Relaxed structures: ZrPd14Au

One point defect at a time was put into ZrPd14Au: Pd vacancy (site 3 of 5); Zr-on-Pd antisite (site 5 of 5); O interstitial. The perfect cell has 32 atoms. Its lattice was held, and the atoms relaxed.

ZrPd14Au (P4/mmm), relaxed in r2SCAN:
{"group": "P4/mmm", "cell": {"a": 5.593, "c": 7.855}, "sites": [["Au", "1c", 0.5, 0.5, 0], ["Pd", "1b", 0, 0, 0.5], ["Pd", "1d", 0.5, 0.5, 0.5], ["Pd", "2e", 0, 0.5, 0.5], ["Pd", "2f", 0, 0.5, 0], ["Pd", "8r", 0.248, 0.248, 0.2506], ["Zr", "1a", 0, 0, 0]]}

ZrPd14Au (P4/mmm), relaxed in PBEsol:
{"group": "P4/mmm", "cell": {"a": 5.538, "c": 7.813}, "sites": [["Au", "1c", 0.5, 0.5, 0], ["Pd", "1b", 0, 0, 0.5], ["Pd", "1d", 0.5, 0.5, 0.5], ["Pd", "2e", 0, 0.5, 0.5], ["Pd", "2f", 0, 0.5, 0], ["Pd", "8r", 0.2485, 0.2485, 0.2514], ["Zr", "1a", 0, 0, 0]]}

ZrPd14Au (P4/mmm), relaxed in r2SCAN+rVV10:
{"group": "P4/mmm", "cell": {"a": 5.565, "c": 7.825}, "sites": [["Au", "1c", 0.5, 0.5, 0], ["Pd", "1b", 0, 0, 0.5], ["Pd", "1d", 0.5, 0.5, 0.5], ["Pd", "2e", 0, 0.5, 0.5], ["Pd", "2f", 0, 0.5, 0], ["Pd", "8r", 0.2482, 0.2482, 0.2509], ["Zr", "1a", 0, 0, 0]]}

A neutral Pd vacancy (site 3 of 5) in ZrPd14Au (P4/mmm), 32-atom cell, relaxed in r2SCAN:
{"group": "Fmmm", "cell": {"a": 11.187, "b": 11.187, "c": 15.71}, "sites": [["Au", "8c", 0, 0.25, 0.25], ["Pd", "4b", 0, 0, 0.5], ["Pd", "8e", 0.25, 0.25, 0], ["Pd", "8f", 0.25, 0.25, 0.25], ["Pd", "8g", 0.2472, 0, 0], ["Pd", "8h", 0, 0.2498, 0.5], ["Pd", "8i", 0, 0, 0.25], ["Pd", "32p", 0.1239, 0.1224, 0.1229], ["Pd", "32p", 0.1271, 0.1242, 0.3757], ["Zr", "8d", 0.25, 0, 0.25]]}

A neutral Pd vacancy (site 3 of 5) in ZrPd14Au (P4/mmm), 32-atom cell, relaxed in PBEsol:
{"group": "Fmmm", "cell": {"a": 11.077, "b": 11.077, "c": 15.625}, "sites": [["Au", "8c", 0, 0.25, 0.25], ["Pd", "4b", 0, 0, 0.5], ["Pd", "8e", 0.25, 0.25, 0], ["Pd", "8f", 0.25, 0.25, 0.25], ["Pd", "8g", 0.247, 0, 0], ["Pd", "8h", 0, 0.2496, 0], ["Pd", "8i", 0, 0, 0.2499], ["Pd", "32p", 0.1237, 0.1228, 0.1225], ["Pd", "32p", 0.1267, 0.1244, 0.3761], ["Zr", "8d", 0.25, 0, 0.25]]}

A neutral Pd vacancy (site 3 of 5) in ZrPd14Au (P4/mmm), 32-atom cell, relaxed in r2SCAN+rVV10:
{"group": "Fmmm", "cell": {"a": 11.13, "b": 11.13, "c": 15.649}, "sites": [["Au", "8c", 0, 0.25, 0.25], ["Pd", "4b", 0, 0, 0.5], ["Pd", "8e", 0.25, 0.25, 0], ["Pd", "8f", 0.25, 0.25, 0.25], ["Pd", "8g", 0.2469, 0, 0], ["Pd", "8h", 0, 0.2497, 0], ["Pd", "8i", 0, 0, 0.2502], ["Pd", "32p", 0.1236, 0.1224, 0.1227], ["Pd", "32p", 0.127, 0.1243, 0.3759], ["Zr", "8d", 0.25, 0, 0.25]]}

A neutral Zr-on-Pd antisite (site 5 of 5) in ZrPd14Au (P4/mmm), 32-atom cell, relaxed in r2SCAN:
32
Lattice="-5.5933 5.5933 0 -5.5933 -5.5933 0 5.5933 0 7.8548" pbc="T T T"
Pd -5.553 -2.876 0.019
Pd -8.469 0.041 0.019
Au -2.794 2.8 0.014
Pd -6.977 -1.384 1.936
Pd -4.195 -1.373 1.982
Pd -1.38 -1.38 1.962
Pd -6.966 1.398 1.982
Pd -4.199 1.394 1.959
Pd -1.334 1.356 1.955
Pd -4.238 4.259 1.955
Zr -4.127 -4.127 2.183
Pd -2.765 -2.765 3.939
Pd -5.583 0.01 3.922
Pd -2.788 0.018 3.926
Pd -0.018 -0.018 3.95
Pd -5.575 2.805 3.926
Pd -2.799 2.794 3.893
Pd -0.019 2.801 3.924
Pd -2.792 5.574 3.924
Pd -1.39 -4.193 5.876
Pd -4.193 -1.39 5.876
Pd -1.391 -1.391 5.942
Pd 1.375 -1.402 5.897
Pd -4.202 1.392 5.876
Pd -1.402 1.375 5.897
Pd 1.388 1.388 5.868
Pd -1.407 4.187 5.861
Zr -0.098 5.495 7.689
Zr -0.012 -0.012 7.831
Pd 2.774 0.013 7.848
Pd 0.013 2.774 7.848
Au 2.811 -2.782 7.853

A neutral Zr-on-Pd antisite (site 5 of 5) in ZrPd14Au (P4/mmm), 32-atom cell, relaxed in PBEsol:
32
Lattice="-5.5384 5.5384 0 -5.5384 -5.5384 0 5.5384 0 7.8127" pbc="T T T"
Pd -5.507 -2.835 0.012
Pd -8.374 0.032 0.012
Au -2.766 2.772 0.01
Pd -6.913 -1.375 1.938
Pd -1.331 1.35 1.95
Pd -4.189 4.207 1.95
Pd -4.154 -1.36 1.975
Pd -1.369 -1.369 1.958
Pd -6.898 1.385 1.975
Pd -4.154 1.385 1.955
Zr -4.09 -4.09 2.15
Pd -2.742 -2.742 3.917
Pd -5.529 0.01 3.902
Pd -2.762 0.016 3.905
Pd -0.016 -0.016 3.927
Pd -5.522 2.776 3.905
Pd -2.771 2.767 3.879
Pd -0.02 2.775 3.907
Pd -2.763 5.518 3.907
Pd -1.379 -4.151 5.84
Pd -4.151 -1.379 5.84
Pd -4.159 1.379 5.841
Pd 1.376 1.376 5.834
Pd -1.391 4.147 5.831
Pd -1.38 -1.38 5.893
Pd 1.367 -1.39 5.858
Pd -1.39 1.367 5.858
Zr -0.09 5.448 7.666
Zr -0.012 -0.012 7.794
Pd 2.748 0.012 7.808
Pd 0.012 2.748 7.808
Au -2.756 2.782 7.81

A neutral Zr-on-Pd antisite (site 5 of 5) in ZrPd14Au (P4/mmm), 32-atom cell, relaxed in r2SCAN+rVV10:
32
Lattice="-5.565 5.565 0 -5.565 -5.565 0 5.565 0 7.8246" pbc="T T T"
Pd -5.527 -2.858 0.016
Pd -8.423 0.038 0.016
Au -2.779 2.786 0.013
Pd -6.944 -1.379 1.933
Pd -1.332 1.351 1.95
Pd -4.214 4.233 1.95
Pd -4.173 -1.365 1.976
Pd -1.375 -1.375 1.957
Pd -6.93 1.392 1.976
Pd -4.176 1.389 1.954
Zr -4.107 -4.107 2.168
Pd -2.751 -2.751 3.925
Pd -5.555 0.01 3.908
Pd -2.774 0.017 3.911
Pd -0.018 -0.018 3.935
Pd -5.548 2.79 3.911
Pd -2.785 2.78 3.88
Pd -0.02 2.788 3.911
Pd -2.777 5.545 3.911
Pd 1.382 1.382 5.843
Pd -1.4 4.165 5.837
Pd -1.385 -4.171 5.851
Pd -4.171 -1.385 5.851
Pd -1.385 -1.385 5.914
Pd 1.37 -1.396 5.871
Pd -4.179 1.386 5.852
Pd -1.396 1.37 5.871
Zr -0.096 5.469 7.665
Zr -0.012 -0.012 7.803
Pd 2.76 0.013 7.818
Au -2.768 2.797 7.822
Pd 0.013 2.76 7.818

A neutral O interstitial in ZrPd14Au (P4/mmm), 32-atom cell, relaxed in r2SCAN:
{"group": "I4mm", "cell": {"a": 7.91, "c": 15.71}, "sites": [["Au", "4b", 0, 0.5, 0.0022], ["O", "2a", 0, 0, 0.9046], ["Pd", "2a", 0, 0, 0.2508], ["Pd", "2a", 0, 0, 0.7453], ["Pd", "4b", 0, 0.5, 0.2558], ["Pd", "8c", 0.2479, 0.2479, 0.2517], ["Pd", "8c", 0.2499, 0.2499, 0.0025], ["Pd", "8d", 0, 0.2436, 0.3779], ["Pd", "8d", 0, 0.2475, 0.6277], ["Pd", "8d", 0, 0.2592, 0.1303], ["Pd", "8d", 0, 0.2607, 0.8723], ["Zr", "2a", 0, 0, 0.0304], ["Zr", "2a", 0, 0, 0.5033]]}

A neutral O interstitial in ZrPd14Au (P4/mmm), 32-atom cell, relaxed in PBEsol:
{"group": "I4mm", "cell": {"a": 7.832, "c": 15.625}, "sites": [["Au", "4b", 0, 0.5, 0.0032], ["O", "2a", 0, 0, 0.8997], ["Pd", "2a", 0, 0, 0.2512], ["Pd", "2a", 0, 0, 0.7455], ["Pd", "4b", 0, 0.5, 0.2547], ["Pd", "8c", 0.2485, 0.2485, 0.2521], ["Pd", "8c", 0.25, 0.25, 0.5029], ["Pd", "8d", 0, 0.2442, 0.3776], ["Pd", "8d", 0, 0.2482, 0.6281], ["Pd", "8d", 0, 0.257, 0.1306], ["Pd", "8d", 0, 0.2621, 0.8733], ["Zr", "2a", 0, 0, 0.0261], ["Zr", "2a", 0, 0, 0.5035]]}

A neutral O interstitial in ZrPd14Au (P4/mmm), 32-atom cell, relaxed in r2SCAN+rVV10:
{"group": "I4mm", "cell": {"a": 7.87, "c": 15.649}, "sites": [["Au", "4b", 0, 0.5, 0.0025], ["O", "2a", 0, 0, 0.9033], ["Pd", "2a", 0, 0, 0.2509], ["Pd", "2a", 0, 0, 0.7456], ["Pd", "4b", 0, 0.5, 0.2554], ["Pd", "8c", 0.2481, 0.2481, 0.2518], ["Pd", "8c", 0.2497, 0.2497, 0.0026], ["Pd", "8d", 0, 0.2438, 0.3778], ["Pd", "8d", 0, 0.2477, 0.6278], ["Pd", "8d", 0, 0.2588, 0.1305], ["Pd", "8d", 0, 0.2613, 0.8725], ["Zr", "2a", 0, 0, 0.0295], ["Zr", "2a", 0, 0, 0.5034]]}
